Relaxed structures: GaPO4

In GaPO4, every Ga atom was replaced by B, Al or In. Each began in the structure of GaPO4, and the atoms and the lattice relaxed within its symmetry.

BPO4 (P3121), relaxed in PBEsol (VASP):
{"group": "P3_121", "cell": {"a": 4.493, "c": 9.972}, "sites": [["B", "3b", 0, 0.4665, "1/6"], ["O", "6c", 0.1232, 0.7185, 0.2762], ["O", "6c", 0.1366, 0.73, 0.7813], ["P", "3a", 0, 0.4656, "2/3"]]}

AlPO4 (P3121), held on the lattice of GaPO4, relaxed in PBEsol (VASP):
{"group": "P3_121", "cell": {"a": 4.924, "c": 11.107}, "sites": [["Al", "3b", 0, 0.4656, "1/6"], ["O", "6c", 0.1201, 0.705, 0.7696], ["O", "6c", 0.1506, 0.7382, 0.2843], ["P", "3a", 0, 0.4644, "2/3"]]}
